Relaxed structures: HfSnS4

Biaxial strain was applied to HfSnS4 in the (0001) plane. Positive strain is tensile. The atoms and the rest of the lattice relaxed, so that the only stress is the imposed one.

HfSnS4 (P3m1), relaxed in rev-vdW-DF2 (Quantum ESPRESSO):
{"group": "P3m1", "cell": {"a": 3.658, "c": 11.865}, "sites": [["Hf", "1c", "2/3", "1/3", 0.1264], ["S", "1a", 0, 0, 0.0052], ["S", "1a", 0, 0, 0.4976], ["S", "1b", "1/3", "2/3", 0.2476], ["S", "1c", "2/3", "1/3", 0.7496], ["Sn", "1b", "1/3", "2/3", 0.6237]]}

HfSnS4 (P3m1), relaxed in vdW-DF-C09 (SIESTA):
{"group": "P3m1", "cell": {"a": 3.646, "c": 11.629}, "sites": [["Hf", "1c", "2/3", "1/3", 0.1264], ["S", "1a", 0, 0, 0.0027], ["S", "1a", 0, 0, 0.4931], ["S", "1b", "1/3", "2/3", 0.2499], ["S", "1c", "2/3", "1/3", 0.7541], ["Sn", "1b", "1/3", "2/3", 0.6237]]}

HfSnS4 (P3m1), -1.5% biaxial strain in the (0001) plane, relaxed in r2SCAN+D3(BJ) (VASP):
{"group": "P3m1", "cell": {"a": 3.585, "c": 11.983}, "sites": [["Hf", "1c", "2/3", "1/3", 0.1264], ["S", "1a", 0, 0, 0.0054], ["S", "1a", 0, 0, 0.4996], ["S", "1b", "1/3", "2/3", 0.2472], ["S", "1c", "2/3", "1/3", 0.7477], ["Sn", "1b", "1/3", "2/3", 0.6237]]}

HfSnS4 (P3m1), -1.5% biaxial strain in the (0001) plane, relaxed in rev-vdW-DF2 (Quantum ESPRESSO):
{"group": "P3m1", "cell": {"a": 3.603, "c": 11.973}, "sites": [["Hf", "1c", "2/3", "1/3", 0.1265], ["S", "1a", 0, 0, 0.0042], ["S", "1a", 0, 0, 0.4971], ["S", "1b", "1/3", "2/3", 0.2487], ["S", "1c", "2/3", "1/3", 0.7499], ["Sn", "1b", "1/3", "2/3", 0.6236]]}

HfSnS4 (P3m1), -1.5% biaxial strain in the (0001) plane, relaxed in vdW-DF-C09 (SIESTA):
{"group": "P3m1", "cell": {"a": 3.591, "c": 11.736}, "sites": [["Hf", "1c", "2/3", "1/3", 0.1268], ["S", "1a", 0, 0, 0.0021], ["S", "1a", 0, 0, 0.4924], ["S", "1b", "1/3", "2/3", 0.2513], ["S", "1c", "2/3", "1/3", 0.7541], ["Sn", "1b", "1/3", "2/3", 0.6234]]}

HfSnS4 (P3m1), -0.75% biaxial strain in the (0001) plane, relaxed in r2SCAN+D3(BJ) (VASP):
{"group": "P3m1", "cell": {"a": 3.612, "c": 11.938}, "sites": [["Hf", "1c", "2/3", "1/3", 0.1264], ["S", "1a", 0, 0, 0.0059], ["S", "1a", 0, 0, 0.4999], ["S", "1b", "1/3", "2/3", 0.2466], ["S", "1c", "2/3", "1/3", 0.7475], ["Sn", "1b", "1/3", "2/3", 0.6237]]}

HfSnS4 (P3m1), -0.75% biaxial strain in the (0001) plane, relaxed in rev-vdW-DF2 (Quantum ESPRESSO):
{"group": "P3m1", "cell": {"a": 3.63, "c": 11.917}, "sites": [["Hf", "1c", "2/3", "1/3", 0.1265], ["S", "1a", 0, 0, 0.0047], ["S", "1a", 0, 0, 0.4972], ["S", "1b", "1/3", "2/3", 0.2482], ["S", "1c", "2/3", "1/3", 0.7497], ["Sn", "1b", "1/3", "2/3", 0.6236]]}

HfSnS4 (P3m1), -0.75% biaxial strain in the (0001) plane, relaxed in vdW-DF-C09 (SIESTA):
{"group": "P3m1", "cell": {"a": 3.619, "c": 11.685}, "sites": [["Hf", "1c", "2/3", "1/3", 0.1267], ["S", "1a", 0, 0, 0.0025], ["S", "1a", 0, 0, 0.4927], ["S", "1b", "1/3", "2/3", 0.2506], ["S", "1c", "2/3", "1/3", 0.754], ["Sn", "1b", "1/3", "2/3", 0.6235]]}

HfSnS4 (P3m1), +0.75% biaxial strain in the (0001) plane, relaxed in r2SCAN+D3(BJ) (VASP):
{"group": "P3m1", "cell": {"a": 3.666, "c": 11.837}, "sites": [["Hf", "1c", "2/3", "1/3", 0.1263], ["S", "1a", 0, 0, 0.007], ["S", "1a", 0, 0, 0.5004], ["S", "1b", "1/3", "2/3", 0.2456], ["S", "1c", "2/3", "1/3", 0.7469], ["Sn", "1b", "1/3", "2/3", 0.6237]]}

HfSnS4 (P3m1), +0.75% biaxial strain in the (0001) plane, relaxed in rev-vdW-DF2 (Quantum ESPRESSO):
{"group": "P3m1", "cell": {"a": 3.685, "c": 11.815}, "sites": [["Hf", "1c", "2/3", "1/3", 0.1262], ["S", "1a", 0, 0, 0.0056], ["S", "1a", 0, 0, 0.498], ["S", "1b", "1/3", "2/3", 0.2468], ["S", "1c", "2/3", "1/3", 0.7495], ["Sn", "1b", "1/3", "2/3", 0.6239]]}

HfSnS4 (P3m1), +0.75% biaxial strain in the (0001) plane, relaxed in vdW-DF-C09 (SIESTA):
{"group": "P3m1", "cell": {"a": 3.673, "c": 11.574}, "sites": [["Hf", "1c", "2/3", "1/3", 0.1263], ["S", "1a", 0, 0, 0.0031], ["S", "1a", 0, 0, 0.4934], ["S", "1b", "1/3", "2/3", 0.2493], ["S", "1c", "2/3", "1/3", 0.754], ["Sn", "1b", "1/3", "2/3", 0.6239]]}

HfSnS4 (P3m1), +1.5% biaxial strain in the (0001) plane, relaxed in r2SCAN+D3(BJ) (VASP):
{"group": "P3m1", "cell": {"a": 3.694, "c": 11.783}, "sites": [["Hf", "1c", "2/3", "1/3", 0.1263], ["S", "1a", 0, 0, 0.0075], ["S", "1a", 0, 0, 0.5008], ["S", "1b", "1/3", "2/3", 0.245], ["S", "1c", "2/3", "1/3", 0.7467], ["Sn", "1b", "1/3", "2/3", 0.6238]]}

HfSnS4 (P3m1), +1.5% biaxial strain in the (0001) plane, relaxed in rev-vdW-DF2 (Quantum ESPRESSO):
{"group": "P3m1", "cell": {"a": 3.712, "c": 11.76}, "sites": [["Hf", "1c", "2/3", "1/3", 0.1261], ["S", "1a", 0, 0, 0.006], ["S", "1a", 0, 0, 0.4983], ["S", "1b", "1/3", "2/3", 0.2462], ["S", "1c", "2/3", "1/3", 0.7494], ["Sn", "1b", "1/3", "2/3", 0.624]]}

HfSnS4 (P3m1), +1.5% biaxial strain in the (0001) plane, relaxed in r2SCAN+rVV10 (VASP):
{"group": "P3m1", "cell": {"a": 3.697, "c": 11.8}, "sites": [["Hf", "1c", "2/3", "1/3", 0.1264], ["S", "1a", 0, 0, 0.0076], ["S", "1a", 0, 0, 0.5006], ["S", "1b", "1/3", "2/3", 0.2451], ["S", "1c", "2/3", "1/3", 0.7467], ["Sn", "1b", "1/3", "2/3", 0.6237]]}

HfSnS4 (P3m1), +1.5% biaxial strain in the (0001) plane, relaxed in vdW-DF-C09 (SIESTA):
{"group": "P3m1", "cell": {"a": 3.701, "c": 11.512}, "sites": [["Hf", "1c", "2/3", "1/3", 0.1261], ["S", "1a", 0, 0, 0.0034], ["S", "1a", 0, 0, 0.4937], ["S", "1b", "1/3", "2/3", 0.2486], ["S", "1c", "2/3", "1/3", 0.7541], ["Sn", "1b", "1/3", "2/3", 0.6241]]}

HfSnS4 (P3m1), +1.5% biaxial strain in the (0001) plane, other dimensions held, relaxed in r2SCAN+D3(BJ) (VASP):
{"group": "P3m1", "cell": {"a": 3.694, "c": 11.885}, "sites": [["Hf", "1c", "2/3", "1/3", 0.1263], ["S", "1a", 0, 0, 0.0084], ["S", "1a", 0, 0, 0.5017], ["S", "1b", "1/3", "2/3", 0.2441], ["S", "1c", "2/3", "1/3", 0.7458], ["Sn", "1b", "1/3", "2/3", 0.6238]]}

HfSnS4 (P3m1), +1.5% biaxial strain in the (0001) plane, other dimensions held, relaxed in rev-vdW-DF2 (Quantum ESPRESSO):
{"group": "P3m1", "cell": {"a": 3.712, "c": 11.869}, "sites": [["Hf", "1c", "2/3", "1/3", 0.1262], ["S", "1a", 0, 0, 0.0071], ["S", "1a", 0, 0, 0.4993], ["S", "1b", "1/3", "2/3", 0.2453], ["S", "1c", "2/3", "1/3", 0.7483], ["Sn", "1b", "1/3", "2/3", 0.6239]]}

HfSnS4 (P3m1), +1.5% biaxial strain in the (0001) plane, other dimensions held, relaxed in vdW-DF-C09 (SIESTA):
{"group": "P3m1", "cell": {"a": 3.701, "c": 11.631}, "sites": [["Hf", "1c", "2/3", "1/3", 0.1262], ["S", "1a", 0, 0, 0.0047], ["S", "1a", 0, 0, 0.4947], ["S", "1b", "1/3", "2/3", 0.2477], ["S", "1c", "2/3", "1/3", 0.7528], ["Sn", "1b", "1/3", "2/3", 0.6239]]}
